Relaxed structures: Sn6C5Ge

In Sn6C5Ge, one C atom in 15 (site 5 of 5) was replaced by B, N or As. All runs used one cell of 36 atoms, in which the atoms and the lattice relaxed.

Sn6C5Ge (P3m1), relaxed in r2SCAN+rVV10:
{"group": "P3m1", "cell": {"a": 3.64, "c": 18.441}, "sites": [["C", "1a", 0, 0, 0.2181], ["C", "1a", 0, 0, 0.5319], ["C", "1c", "2/3", "1/3", 0.061], ["C", "1c", "2/3", "1/3", 0.375], ["C", "1c", "2/3", "1/3", 0.6887], ["Ge", "1a", 0, 0, 0.8813], ["Sn", "1a", 0, 0, 0.0238], ["Sn", "1a", 0, 0, 0.3374], ["Sn", "1a", 0, 0, 0.6508], ["Sn", "1c", "2/3", "1/3", 0.1808], ["Sn", "1c", "2/3", "1/3", 0.4939], ["Sn", "1c", "2/3", "1/3", 0.8073]]}

Sn6C5Ge (P3m1), relaxed in rVV10:
{"group": "P3m1", "cell": {"a": 3.698, "c": 18.887}, "sites": [["C", "1a", 0, 0, 0.2192], ["C", "1a", 0, 0, 0.5312], ["C", "1c", "2/3", "1/3", 0.0628], ["C", "1c", "2/3", "1/3", 0.3752], ["C", "1c", "2/3", "1/3", 0.6872], ["Ge", "1a", 0, 0, 0.8815], ["Sn", "1a", 0, 0, 0.0257], ["Sn", "1a", 0, 0, 0.3376], ["Sn", "1a", 0, 0, 0.6492], ["Sn", "1c", "2/3", "1/3", 0.1819], ["Sn", "1c", "2/3", "1/3", 0.4933], ["Sn", "1c", "2/3", "1/3", 0.8052]]}

B substituting for C (site 5 of 5) in Sn6C5Ge (P3m1), 1 in 15, relaxed in r2SCAN+rVV10:
{"group": "P31m", "cell": {"a": 6.311, "c": 18.482}, "sites": [["B", "1a", 0, 0, 0.216], ["C", "1a", 0, 0, 0.532], ["C", "2b", "1/3", "2/3", 0.217], ["C", "2b", "1/3", "2/3", 0.5332], ["C", "3c", 0, 0.6623, 0.0595], ["C", "3c", 0, 0.665, 0.3762], ["C", "3c", 0, 0.6675, 0.689], ["Ge", "1a", 0, 0, 0.8833], ["Ge", "2b", "1/3", "2/3", 0.8802], ["Sn", "1a", 0, 0, 0.0289], ["Sn", "1a", 0, 0, 0.3368], ["Sn", "1a", 0, 0, 0.6496], ["Sn", "2b", "1/3", "2/3", 0.024], ["Sn", "2b", "1/3", "2/3", 0.3364], ["Sn", "2b", "1/3", "2/3", 0.6506], ["Sn", "3c", 0, 0.663, 0.1819], ["Sn", "3c", 0, 0.6654, 0.4936], ["Sn", "3c", 0, 0.6696, 0.8067]]}

B substituting for C (site 5 of 5) in Sn6C5Ge (P3m1), 1 in 15, relaxed in rVV10:
{"group": "P31m", "cell": {"a": 6.418, "c": 18.868}, "sites": [["B", "1a", 0, 0, 0.2167], ["C", "1a", 0, 0, 0.5317], ["C", "2b", "1/3", "2/3", 0.2176], ["C", "2b", "1/3", "2/3", 0.5327], ["C", "3c", 0, 0.3326, 0.6881], ["C", "3c", 0, 0.3347, 0.3763], ["C", "3c", 0, 0.3376, 0.0605], ["Ge", "1a", 0, 0, 0.8832], ["Ge", "2b", "1/3", "2/3", 0.8802], ["Sn", "1a", 0, 0, 0.0293], ["Sn", "1a", 0, 0, 0.3369], ["Sn", "1a", 0, 0, 0.6489], ["Sn", "2b", "1/3", "2/3", 0.0249], ["Sn", "2b", "1/3", "2/3", 0.3368], ["Sn", "2b", "1/3", "2/3", 0.6498], ["Sn", "3c", 0, 0.3304, 0.8055], ["Sn", "3c", 0, 0.3345, 0.4933], ["Sn", "3c", 0, 0.3364, 0.1827]]}

N substituting for C (site 5 of 5) in Sn6C5Ge (P3m1), 1 in 15, relaxed in r2SCAN+rVV10:
{"group": "P31m", "cell": {"a": 6.309, "c": 18.465}, "sites": [["C", "1a", 0, 0, 0.4685], ["C", "2b", "1/3", "2/3", 0.4683], ["C", "2b", "1/3", "2/3", 0.7813], ["C", "3c", 0, 0.6665, 0.9383], ["C", "3c", 0, 0.6668, 0.6252], ["C", "3c", 0, 0.6669, 0.3119], ["Ge", "1a", 0, 0, 0.1186], ["Ge", "2b", "1/3", "2/3", 0.119], ["N", "1a", 0, 0, 0.7806], ["Sn", "1a", 0, 0, 0.3496], ["Sn", "1a", 0, 0, 0.6619], ["Sn", "1a", 0, 0, 0.9756], ["Sn", "2b", "1/3", "2/3", 0.3494], ["Sn", "2b", "1/3", "2/3", 0.6626], ["Sn", "2b", "1/3", "2/3", 0.9764], ["Sn", "3c", 0, 0.6645, 0.8192], ["Sn", "3c", 0, 0.6667, 0.506], ["Sn", "3c", 0, 0.6668, 0.1931]]}

N substituting for C (site 5 of 5) in Sn6C5Ge (P3m1), 1 in 15, relaxed in rVV10:
{"group": "P31m", "cell": {"a": 6.405, "c": 18.968}, "sites": [["C", "1a", 0, 0, 0.4697], ["C", "2b", "1/3", "2/3", 0.4692], ["C", "2b", "1/3", "2/3", 0.7796], ["C", "3c", 0, 0.3328, 0.3143], ["C", "3c", 0, 0.3332, 0.9355], ["C", "3c", 0, 0.3333, 0.6249], ["Ge", "1a", 0, 0, 0.1186], ["Ge", "2b", "1/3", "2/3", 0.1188], ["N", "1a", 0, 0, 0.7789], ["Sn", "1a", 0, 0, 0.3518], ["Sn", "1a", 0, 0, 0.6611], ["Sn", "1a", 0, 0, 0.9732], ["Sn", "2b", "1/3", "2/3", 0.3514], ["Sn", "2b", "1/3", "2/3", 0.6621], ["Sn", "2b", "1/3", "2/3", 0.974], ["Sn", "3c", 0, 0.3338, 0.1961], ["Sn", "3c", 0, 0.3338, 0.5068], ["Sn", "3c", 0, 0.3363, 0.8179]]}

As substituting for C (site 5 of 5) in Sn6C5Ge (P3m1), 1 in 15, relaxed in r2SCAN+rVV10:
{"group": "P31m", "cell": {"a": 6.391, "c": 18.643}, "sites": [["As", "1a", 0, 0, 0.7851], ["C", "1a", 0, 0, 0.4679], ["C", "2b", "1/3", "2/3", 0.4651], ["C", "2b", "1/3", "2/3", 0.7787], ["C", "3c", 0, 0.6511, 0.9432], ["C", "3c", 0, 0.6617, 0.6204], ["C", "3c", 0, 0.6678, 0.3119], ["Ge", "1a", 0, 0, 0.1152], ["Ge", "2b", "1/3", "2/3", 0.1255], ["Sn", "1a", 0, 0, 0.3491], ["Sn", "1a", 0, 0, 0.647], ["Sn", "1a", 0, 0, 0.9716], ["Sn", "2b", "1/3", "2/3", 0.347], ["Sn", "2b", "1/3", "2/3", 0.6595], ["Sn", "2b", "1/3", "2/3", 0.9847], ["Sn", "3c", 0, 0.6123, 0.8268], ["Sn", "3c", 0, 0.6627, 0.5018], ["Sn", "3c", 0, 0.6776, 0.1937]]}

As substituting for C (site 5 of 5) in Sn6C5Ge (P3m1), 1 in 15, relaxed in rVV10:
{"group": "P31m", "cell": {"a": 6.49, "c": 19.166}, "sites": [["As", "1a", 0, 0, 0.7838], ["C", "1a", 0, 0, 0.4683], ["C", "2b", "1/3", "2/3", 0.466], ["C", "2b", "1/3", "2/3", 0.7771], ["C", "3c", 0, 0.3331, 0.3138], ["C", "3c", 0, 0.3382, 0.62], ["C", "3c", 0, 0.3514, 0.9406], ["Ge", "1a", 0, 0, 0.115], ["Ge", "2b", "1/3", "2/3", 0.1255], ["Sn", "1a", 0, 0, 0.3508], ["Sn", "1a", 0, 0, 0.6469], ["Sn", "1a", 0, 0, 0.9699], ["Sn", "2b", "1/3", "2/3", 0.3492], ["Sn", "2b", "1/3", "2/3", 0.6591], ["Sn", "2b", "1/3", "2/3", 0.9824], ["Sn", "3c", 0, 0.3201, 0.1966], ["Sn", "3c", 0, 0.3371, 0.5026], ["Sn", "3c", 0, 0.3889, 0.8253]]}
